Crystal record: Cd3ZnCl8 (C2/m)

The starting structure is that of CdCl2 (R-3m), with 1/4 of the Cd replaced by Zn in one ordered arrangement.

How was it computed?
Quantum ESPRESSO relaxed the cell in PBE+D3(BJ), with GBRV 1.5 ultrasoft PBE pseudopotentials, cutoffs of 45 Ry for the orbitals and 360 Ry for the density, and Gaussian smearing of 0.02 eV. A copy was also relaxed with the machine-learned potential MACE-MPA-0+D3(BJ).

Computing times, on virtual CPUs of a shared server
Method | k-points | One run
PBE+D3(BJ) (Quantum ESPRESSO) | 7×7×7 | 5.5 min on 16 CPUs
MACE-MPA-0+D3(BJ) | n/a | under 1 s on 1 CPU
One run is the wall time to compute the 12-atom cell from scratch, at fixed geometry with those k-points, plus any analysis of its bands, orbitals and charges, which differs between methods.

What does the calculation predict?
Property | Method and value
Band gap (eV) | PBE+D3(BJ) gives 3.51
Formation energy (eV/atom) | PBE+D3(BJ) gives −1.188, MACE-MPA-0+D3(BJ) gives −1.282
Volume per atom (Å³) | PBE+D3(BJ) gives 24.28, MACE-MPA-0+D3(BJ) gives 23.95
Bulk modulus (GPa) | MACE-MPA-0+D3(BJ) gives 20
Harmonic-mean electron mass (m_e) | PBE+D3(BJ) gives 0.379

In PBE+D3(BJ) the gap is indirect; the valence edge is mainly Cl p; the conduction edge is mainly Cd s and Cl p.

What is known of its stability?
At 0 K, MACE-MPA-0+D3(BJ) finds no imaginary vibration in a supercell of 24 atoms.

Where are the atoms?
data_Cd3ZnCl8
_symmetry_space_group_name_H-M 'C2/m'
_symmetry_Int_Tables_number 12
_cell_length_a 16.012
_cell_length_b 3.78
_cell_length_c 11.944
_cell_angle_alpha 90
_cell_angle_beta 126.3
_cell_angle_gamma 90
loop_
_atom_site_label
_atom_site_fract_x
_atom_site_fract_y
_atom_site_fract_z
Cl1 0.1892 0 0.0622
Cl2 0.0525 0 0.6708
Cl3 0.3254 0 0.4434
Cl4 0.5668 0 0.1899
Zn1 0 0.5 0.5
Cd1 0 0 0
Cd2 0.2443 0 0.7483

Zn has 6 Cl at 2.46 to 2.53 Å; Cd has 6 Cl at 2.63 to 2.66 Å.